Relaxed structures: HfN

In HfN, a fraction x of the Hf atoms was replaced by Ti. Every composition used one cell of 6 atoms with 3 of these sites, and the atoms and the lattice relaxed.

Hf2TiN3 (Immm), relaxed in PBEsol (VASP):
{"group": "Immm", "cell": {"a": 3.127, "b": 4.411, "c": 9.348}, "sites": [["Hf", "4i", 0, 0, 0.3356], ["N", "2d", 0, 0.5, 0], ["N", "4j", 0, 0.5, 0.3353], ["Ti", "2a", 0, 0, 0]]}

HfTi2N3 (Immm), relaxed in PBEsol (VASP):
{"group": "Immm", "cell": {"a": 3.056, "b": 4.321, "c": 9.151}, "sites": [["Hf", "2b", 0, 0.5, 0.5], ["N", "2c", 0, 0, 0.5], ["N", "4i", 0, 0, 0.1709], ["Ti", "4j", 0, 0.5, 0.1703]]}

TiN (Immm), relaxed in PBEsol (VASP):
{"group": "Immm", "cell": {"a": 2.973, "b": 2.975, "c": 4.207}, "sites": [["N", "2c", 0, 0, 0.5], ["Ti", "2a", 0, 0, 0]]}
